Relaxed structures: GaTe

Sheets with different numbers of (0001) layers were taken from layered GaTe, stacked as in the bulk. Each sheet stands free in vacuum, and its atoms and in-plane lattice relaxed.

GaTe (P-6m2), relaxed in r2SCAN+D3(BJ) (VASP):
{"group": "P-6m2", "cell": {"a": 4.072, "c": 16.925}, "sites": [["Ga", "2g", 0, 0, 0.0716], ["Ga", "2i", "2/3", "1/3", 0.4284], ["Te", "2h", "1/3", "2/3", 0.3542], ["Te", "2i", "2/3", "1/3", 0.1458]]}

GaTe (P-6m2), relaxed in PBEsol+D3 (SIESTA):
{"group": "P-6m2", "cell": {"a": 4.086, "c": 16.403}, "sites": [["Ga", "2g", 0, 0, 0.0738], ["Ga", "2i", "2/3", "1/3", 0.4262], ["Te", "2h", "1/3", "2/3", 0.349], ["Te", "2i", "2/3", "1/3", 0.1509]]}

A sheet of GaTe (P-6m2), 1 layer, relaxed in r2SCAN+D3(BJ) (VASP):
4
Lattice="4.0677 0 0 -2.0338 3.5227 0 0 0 18.0021" pbc="T T F"
Te 2.034 1.174 6.527
Ga 0 0 7.788
Ga 0 0 10.214
Te 2.034 1.174 11.475

A sheet of GaTe (P-6m2), 1 layer, relaxed in PBEsol+D3 (SIESTA):
4
Lattice="4.0758 0 0 -2.0379 3.5297 0 0 0 18.0021" pbc="T T F"
Te 2.038 1.177 6.513
Ga 0 0 7.79
Ga 0 0 10.212
Te 2.038 1.177 11.489

A sheet of GaTe (P-6m2), 2 layers, relaxed in r2SCAN+D3(BJ) (VASP):
8
Lattice="4.0685 0 0 -2.0342 3.5234 0 0 0 26.3932" pbc="T T F"
Te 2.034 1.174 6.454
Ga 0 0 7.714
Ga 0 0 10.142
Te 2.034 1.174 11.401
Te 0 2.349 14.988
Ga 2.034 1.174 16.249
Ga 2.034 1.174 18.676
Te 0 2.349 19.935

A sheet of GaTe (P-6m2), 2 layers, relaxed in PBEsol+D3 (SIESTA):
8
Lattice="4.081 0 0 -2.0405 3.5342 0 0 0 26.3932" pbc="T T F"
Te 2.04 1.178 6.599
Ga 0 0 7.871
Ga 0 0 10.293
Te 2.04 1.178 11.562
Te 0 2.356 14.826
Ga 2.04 1.178 16.098
Ga 2.04 1.178 18.519
Te 0 2.356 19.792

A sheet of GaTe (P-6m2), 3 layers, relaxed in r2SCAN+D3(BJ) (VASP):
12
Lattice="4.0699 0 0 -2.035 3.5247 0 0 0 34.7779" pbc="T T F"
Te 2.035 1.175 6.428
Ga 0 0 7.687
Ga 0 0 10.115
Te 2.035 1.175 11.373
Te 0 2.35 14.918
Ga 2.035 1.175 16.176
Ga 2.035 1.175 18.601
Te 0 2.35 19.86
Te 2.035 1.175 23.405
Ga 0 0 24.663
Ga 0 0 27.091
Te 2.035 1.175 28.35

A sheet of GaTe (P-6m2), 3 layers, relaxed in PBEsol+D3 (SIESTA):
12
Lattice="4.0828 0 0 -2.0414 3.5358 0 0 0 34.7779" pbc="T T F"
Te 2.041 1.179 6.689
Ga 0 0 7.96
Ga 0 0 10.382
Te 2.041 1.179 11.651
Te 0 2.357 14.909
Ga 2.041 1.179 16.179
Ga 2.041 1.179 18.599
Te 0 2.357 19.869
Te 2.041 1.179 23.127
Ga 0 0 24.396
Ga 0 0 26.818
Te 2.041 1.179 28.089
